Relaxed structures: CuNi2O3

In CuNi2O3, every Ni atom was replaced by Cr or Co. Each began in the structure of CuNi2O3, and the atoms and the lattice relaxed within its symmetry.

CuCr2O3 (C2/m), held on the lattice of CuNi2O3, spin-polarized, relaxed in PBEsol (VASP):
{"group": "C2/m", "cell": {"a": 5.1, "b": 8.786, "c": 5.096, "beta": 110.68}, "sites": [["Cr", "4g", 0, 0.1547, 0], ["Cr", "4h", 0, 0.3326, 0.5], ["Cu", "2b", 0, 0.5, 0], ["Cu", "2c", 0, 0, 0.5], ["O", "4i", 0.2495, 0.5, 0.726], ["O", "8j", 0.2225, 0.3101, 0.2579]]}
